Relaxed structures: GaSc2Al3N6

In GaSc2Al3N6, one N atom in 12 (site 4 of 6) was replaced by C, O or Si. All runs used one cell of 24 atoms, in which the atoms and the lattice relaxed.

GaSc2Al3N6 (Amm2), relaxed in PBEsol (VASP):
{"group": "Amm2", "cell": {"a": 4.293, "b": 4.302, "c": 12.455}, "sites": [["Al", "2a", 0, 0, 0.6683], ["Al", "2a", 0, 0, 0.999], ["Al", "2b", 0.5, 0, 0.8325], ["Ga", "2b", 0.5, 0, 0.5006], ["N", "2a", 0, 0, 0.159], ["N", "2a", 0, 0, 0.5104], ["N", "2a", 0, 0, 0.8335], ["N", "2b", 0.5, 0, 0.3366], ["N", "2b", 0.5, 0, 0.672], ["N", "2b", 0.5, 0, 0.9895], ["Sc", "2a", 0, 0, 0.3367], ["Sc", "2b", 0.5, 0, 0.1622]]}

C substituting for N (site 4 of 6) in GaSc2Al3N6 (Amm2), 1 in 12, relaxed in PBEsol (VASP):
24
Lattice="-4.3133 4.31 0.0013 4.3133 4.31 0.0013 0 -2.1568 -6.2561" pbc="T T T"
Al 0 6.46 -6.244
N -2.105 2.155 -6.135
N 2.105 2.155 -6.135
Sc 0 0.017 -4.205
Al -2.169 2.151 -4.164
N 0 2.153 -4.164
Al 2.169 2.151 -4.164
N -2.157 4.312 -4.212
Sc 0 4.288 -4.213
N 2.157 4.312 -4.212
C 0 6.465 -4.178
N -2.12 2.155 -2.135
Al 0 2.156 -2.083
N 2.12 2.155 -2.135
Al 0 6.457 -2.1
N 0 0.014 -1.971
Sc -2.153 4.309 -2.021
N 0 4.304 -2.008
Sc 2.153 4.309 -2.021
N 0 2.176 -0.118
N 0 6.453 -0.142
Ga -2.151 2.152 -0.009
Ga 2.151 2.152 -0.009
Al 0 4.304 -0.008

O substituting for N (site 4 of 6) in GaSc2Al3N6 (Amm2), 1 in 12, relaxed in PBEsol (VASP):
24
Lattice="-4.2959 4.2635 0.0014 4.2959 4.2635 0.0014 0 -2.1339 -6.2997" pbc="T T T"
Ga -2.15 4.262 -6.284
Ga 2.15 4.262 -6.284
N -2.194 2.131 -6.149
N 2.194 2.131 -6.149
N -2.148 4.263 -4.261
N 2.148 4.263 -4.261
Sc 0 -0.008 -4.211
Al -2.042 2.129 -4.195
N 0 2.131 -4.207
Al 2.042 2.129 -4.195
Sc 0 4.268 -4.199
O 0 6.393 -4.151
N -2.168 2.13 -2.216
N 2.168 2.13 -2.216
Al 0 2.131 -2.093
Sc -2.147 4.261 -2.076
Sc 2.147 4.261 -2.076
N 0 -0.012 -2.016
N 0 4.275 -1.971
Al 0 6.393 -2.047
Al 0 -0.001 -0.073
N 0 2.117 -0.129
N 0 6.412 -0.102
Al 0 4.265 -0.002

Si substituting for N (site 4 of 6) in GaSc2Al3N6 (Amm2), 1 in 12, relaxed in PBEsol (VASP):
24
Lattice="-4.3475 4.9091 0.0153 4.3475 4.9091 0.0153 0 -2.4767 -6.1475" pbc="T T T"
Ga -2.166 0.267 -6.134
Ga 2.166 0.267 -6.134
N -2.009 2.241 -6.018
N 2.009 2.241 -6.018
Sc 0 4.624 -4.188
Sc 0 0.015 -4.124
N 0 2.37 -4.056
Al -1.952 2.658 -4.076
Al 1.952 2.658 -4.076
N -2.181 4.607 -4.149
N 2.181 4.607 -4.149
Si 0 7.106 -4.045
N -2.032 2.384 -2.043
N 2.032 2.384 -2.043
Al 0 2.666 -1.993
N 0 4.588 -1.99
Sc -2.074 5.116 -2.009
Sc 2.074 5.116 -2.009
N 0 -0.154 -1.896
Al 0 7.758 -1.826
N 0 6.99 -0.155
Al 0 0.436 -0.138
N 0 2.34 -0.099
Al 0 4.995 -0.066
